Relaxed structures: HfGe2SiO8

One point defect at a time was put into HfGe2SiO8: Si vacancy; Ge vacancy (site 1 of 2). The perfect cell has 48 atoms. Its lattice was held, and the atoms relaxed.

HfGe2SiO8 (Pm), relaxed in r2SCAN:
{"group": "Pm", "cell": {"a": 4.453, "b": 2.913, "c": 8.979, "beta": 90.63}, "sites": [["Ge", "1a", 0.0012, 0, 0.0146], ["Ge", "1b", 0.5014, 0.5, 0.2569], ["Hf", "1b", 0.4982, 0.5, 0.7431], ["O", "1a", 0.2687, 0, 0.6311], ["O", "1a", 0.3148, 0, 0.1595], ["O", "1a", 0.7033, 0, 0.3522], ["O", "1a", 0.7139, 0, 0.8558], ["O", "1b", 0.1859, 0.5, 0.3974], ["O", "1b", 0.1887, 0.5, 0.9186], ["O", "1b", 0.8068, 0.5, 0.1091], ["O", "1b", 0.8185, 0.5, 0.5751], ["Si", "1a", 0.9987, 0, 0.4868]]}

HfGe2SiO8 (Pm), relaxed in r2SCAN+D3(BJ):
{"group": "Pm", "cell": {"a": 4.441, "b": 2.908, "c": 8.957, "beta": 90.61}, "sites": [["Ge", "1a", 0.0012, 0, 0.0147], ["Ge", "1b", 0.5013, 0.5, 0.2568], ["Hf", "1b", 0.4982, 0.5, 0.7431], ["O", "1a", 0.2684, 0, 0.6311], ["O", "1a", 0.3145, 0, 0.1595], ["O", "1a", 0.7033, 0, 0.3522], ["O", "1a", 0.7146, 0, 0.8559], ["O", "1b", 0.1859, 0.5, 0.3972], ["O", "1b", 0.1893, 0.5, 0.9187], ["O", "1b", 0.8065, 0.5, 0.1092], ["O", "1b", 0.8182, 0.5, 0.575], ["Si", "1a", 0.9986, 0, 0.4867]]}

A neutral Si vacancy in HfGe2SiO8 (Pm), 48-atom cell, spin-polarized, relaxed in r2SCAN:
47
Lattice="-4.4529 5.826 0.0246 -4.4529 -5.826 0.0246 4.4039 0 8.9539" pbc="T T T"
Ge -4.465 -2.91 0.148
Ge -4.398 0 0.124
Ge -0.045 0 0.147
Ge -4.465 2.91 0.148
O -0.876 -1.473 0.981
O -5.332 -1.446 0.982
O -5.332 1.446 0.982
O -0.876 1.473 0.981
O -3.08 0 1.392
O -3.079 -2.897 1.482
O -7.556 0 1.507
O -3.079 2.897 1.482
Ge -6.648 -1.45 2.303
Ge -2.191 -1.395 2.35
Ge -6.648 1.45 2.303
Ge -2.191 1.395 2.35
O -1.312 -2.928 3.152
O -5.842 0 3.189
O -1.408 0 3.167
O -1.312 2.928 3.152
O -3.632 -4.031 3.462
O -3.632 4.031 3.462
O -3.665 -1.391 3.573
O -3.665 1.391 3.573
Si -4.474 -2.749 4.369
Si -4.462 0 4.4
Si -4.474 2.749 4.369
O -5.273 -1.357 5.18
O -5.273 1.357 5.18
O -0.868 -1.876 5.255
O -0.868 1.876 5.255
O -3.317 -2.873 5.684
O -3.195 0 5.677
O -3.317 2.873 5.684
O 1.177 0 5.781
Hf 2.152 -1.43 6.605
Hf 2.152 1.43 6.605
Hf -2.295 -1.465 6.769
Hf -2.295 1.465 6.769
O -1.305 -2.927 7.719
O -1.258 0 7.659
O 3.154 0 7.676
O -1.305 2.927 7.719
O 0.811 -1.489 8.243
O 0.811 1.489 8.243
O -3.64 -1.453 8.305
O -3.64 1.453 8.305

A neutral Si vacancy in HfGe2SiO8 (Pm), 48-atom cell, spin-polarized, relaxed in PBEsol:
47
Lattice="-4.4649 5.8376 0.0225 -4.4649 -5.8376 0.0225 4.4201 0 8.9738" pbc="T T T"
Ge -4.48 -2.923 0.132
Ge -4.432 0 0.134
Ge -0.023 0 0.096
Ge -4.48 2.923 0.132
O -0.86 -1.461 0.995
O -5.341 -1.45 0.995
O -5.341 1.45 0.995
O -0.86 1.461 0.995
O -3.068 -2.893 1.445
O -3.073 0 1.392
O -3.068 2.893 1.445
O -7.583 0 1.51
Ge -6.694 -1.45 2.319
Ge -2.207 -1.415 2.345
Ge -2.207 1.415 2.345
Ge -6.694 1.45 2.319
O -1.322 -2.945 3.143
O -1.322 2.945 3.143
O -5.857 0 3.199
O -1.395 0 3.188
O -3.634 -4.032 3.506
O -3.634 4.032 3.506
O -3.67 -1.392 3.581
O -3.67 1.392 3.581
Si -4.487 -2.793 4.398
Si -4.47 0 4.418
Si -4.487 2.793 4.398
O -5.292 -1.367 5.185
O -5.292 1.367 5.185
O -0.883 -1.889 5.28
O -0.883 1.889 5.28
O -3.297 -2.851 5.7
O -3.217 0 5.706
O -3.297 2.851 5.7
O 1.158 0 5.819
Hf 2.15 -1.438 6.606
Hf 2.15 1.438 6.606
Hf -2.226 -1.465 6.729
Hf -2.226 1.465 6.729
O -1.264 0 7.696
O 3.15 0 7.677
O -1.341 -2.956 7.762
O -1.341 2.956 7.762
O 0.804 -1.487 8.248
O 0.804 1.487 8.248
O -3.639 -1.462 8.296
O -3.639 1.462 8.296

A neutral Si vacancy in HfGe2SiO8 (Pm), 48-atom cell, spin-polarized, relaxed in r2SCAN+D3(BJ):
47
Lattice="-4.4408 5.8162 0.024 -4.4408 -5.8162 0.024 4.3931 0 8.9331" pbc="T T T"
Ge -4.453 -2.906 0.148
Ge -4.387 0 0.126
Ge -0.044 0 0.144
Ge -4.453 2.906 0.148
O -0.874 -1.47 0.981
O -5.318 -1.443 0.98
O -5.318 1.443 0.98
O -0.874 1.47 0.981
O -3.07 0 1.391
O -3.072 -2.893 1.477
O -7.537 0 1.503
O -3.072 2.893 1.477
Ge -6.632 -1.446 2.297
Ge -2.183 -1.394 2.347
Ge -6.632 1.446 2.297
Ge -2.183 1.394 2.347
O -1.31 -2.925 3.144
O -1.31 2.925 3.144
O -5.825 0 3.182
O -1.399 0 3.167
O -3.624 -4.027 3.452
O -3.624 4.027 3.452
O -3.654 -1.389 3.563
O -3.654 1.389 3.563
Si -4.463 -2.748 4.359
Si -4.45 0 4.39
Si -4.463 2.748 4.359
O -0.862 -1.864 5.239
O -5.26 -1.357 5.167
O -5.26 1.357 5.167
O -0.862 1.864 5.239
O -3.306 -2.865 5.67
O -3.188 0 5.664
O -3.306 2.865 5.67
O 1.168 0 5.76
Hf 2.143 -1.428 6.587
Hf 2.143 1.428 6.587
Hf -2.281 -1.462 6.749
Hf -2.281 1.462 6.749
O -1.25 0 7.644
O -1.3 -2.925 7.701
O 3.146 0 7.656
O -1.3 2.925 7.701
O 0.811 -1.486 8.225
O 0.811 1.486 8.225
O -3.627 -1.45 8.284
O -3.627 1.45 8.284

A neutral Ge vacancy (site 1 of 2) in HfGe2SiO8 (Pm), 48-atom cell, spin-polarized, relaxed in r2SCAN:
47
Lattice="-4.4529 5.826 0.0246 -4.4529 -5.826 0.0246 4.4039 0 8.9539" pbc="T T T"
Ge -4.428 -2.875 0.129
Ge -4.455 0 0.149
Ge -4.428 2.875 0.129
O -1.056 -1.643 0.922
O -1.056 1.643 0.922
O -5.34 -1.426 1.012
O -5.34 1.426 1.012
O -3.067 -2.907 1.474
O -7.559 0 1.533
O -3.082 0 1.494
O -3.067 2.907 1.474
Ge -2.19 -4.361 2.348
Ge -2.19 4.361 2.348
Ge -2.267 -1.441 2.378
Ge -2.267 1.441 2.378
O -1.301 0 3.131
O -1.341 -2.912 3.196
O -5.772 0 3.223
O -1.341 2.912 3.196
O -3.642 -4.397 3.55
O -3.656 -1.453 3.6
O -3.656 1.453 3.6
O -3.642 4.397 3.55
Si -4.491 -2.914 4.429
Si -4.5 0 4.432
Si -0.005 0 4.395
Si -4.491 2.914 4.429
O -0.83 -1.453 5.149
O -0.83 1.453 5.149
O -0.826 -4.353 5.175
O -0.826 4.353 5.175
O -3.26 -2.94 5.631
O -3.26 2.94 5.631
O -3.292 0 5.671
O 1.176 0 5.651
Hf -2.231 -4.394 6.74
Hf -2.312 -1.462 6.678
Hf -2.312 1.462 6.678
Hf -2.231 4.394 6.74
O 3.207 0 7.492
O -1.276 -2.871 7.686
O -1.328 0 7.674
O -1.276 2.871 7.686
O -3.575 -1.681 8.23
O -3.575 1.681 8.23
O 0.813 -1.408 8.273
O 0.813 1.408 8.273

A neutral Ge vacancy (site 1 of 2) in HfGe2SiO8 (Pm), 48-atom cell, spin-polarized, relaxed in PBEsol (doubtful):
47
Lattice="-4.4649 5.8376 0.0225 -4.4649 -5.8376 0.0225 4.4201 0 8.9738" pbc="T T T"
Ge -4.471 0 0.141
Ge -4.481 -2.924 0.164
Ge -4.481 2.924 0.164
O -0.961 -1.601 0.986
O -5.342 -1.432 1.014
O -5.342 1.432 1.014
O -0.961 1.601 0.986
O -3.1 -2.929 1.49
O -7.517 0 1.49
O -3.069 0 1.476
O -3.1 2.929 1.49
Ge -2.246 -4.406 2.316
Ge -2.222 -1.461 2.325
Ge -2.222 1.461 2.325
Ge -2.246 4.406 2.316
O -1.349 -2.944 3.207
O -1.328 0 3.184
O -1.349 2.944 3.207
O -5.783 0 3.251
O -3.671 -4.39 3.585
O -3.651 -1.456 3.591
O -3.651 1.456 3.591
O -3.671 4.39 3.585
Si -4.491 -2.921 4.417
Si -4.483 0 4.413
Si -0.023 0 4.404
Si -4.491 2.921 4.417
O -0.816 -4.359 5.19
O -0.835 -1.468 5.177
O -0.835 1.468 5.177
O -0.816 4.359 5.19
O -3.262 -2.94 5.635
O -3.262 2.94 5.635
O -3.29 0 5.667
O 1.17 0 5.666
Hf -2.328 -1.463 6.712
Hf 2.209 -1.44 6.744
Hf 2.209 1.44 6.744
Hf -2.328 1.463 6.712
O 3.204 0 7.503
O -1.283 -2.881 7.681
O -1.329 0 7.678
O -1.283 2.881 7.681
O -3.598 -1.702 8.21
O -3.598 1.702 8.21
O 0.812 -1.426 8.287
O 0.812 1.426 8.287

A neutral Ge vacancy (site 1 of 2) in HfGe2SiO8 (Pm), 48-atom cell, spin-polarized, relaxed in r2SCAN+D3(BJ):
47
Lattice="-4.4408 5.8162 0.024 -4.4408 -5.8162 0.024 4.3931 0 8.9331" pbc="T T T"
Ge -4.415 -2.872 0.13
Ge -4.443 0 0.148
Ge -4.415 2.872 0.13
O -1.054 -1.633 0.915
O -1.054 1.633 0.915
O -5.327 -1.425 1.008
O -5.327 1.425 1.008
O -3.061 -2.902 1.47
O -7.55 0 1.524
O -3.076 0 1.49
O -3.061 2.902 1.47
Ge -2.187 -4.354 2.339
Ge -2.187 4.354 2.339
Ge -2.258 -1.439 2.372
Ge -2.258 1.439 2.372
O -1.295 0 3.122
O -1.337 -2.907 3.186
O -5.76 0 3.212
O -1.337 2.907 3.186
O -3.632 -4.389 3.541
O -3.632 4.389 3.541
O -3.645 -1.451 3.59
O -3.645 1.451 3.59
Si -4.478 -2.91 4.416
Si -4.488 0 4.417
Si -0.005 0 4.386
Si -4.478 2.91 4.416
O -0.83 -1.449 5.137
O -0.83 1.449 5.137
O -0.824 -4.345 5.161
O -0.824 4.345 5.161
O -3.251 -2.936 5.619
O 1.175 0 5.64
O -3.251 2.936 5.619
O -3.284 0 5.656
Hf -2.221 -4.387 6.726
Hf -2.306 -1.459 6.662
Hf -2.306 1.459 6.662
Hf -2.221 4.387 6.726
O 3.211 0 7.477
O -1.268 -2.864 7.668
O -1.32 0 7.655
O -1.268 2.864 7.668
O -3.563 -1.67 8.217
O -3.563 1.67 8.217
O 0.816 -1.407 8.255
O 0.816 1.407 8.255
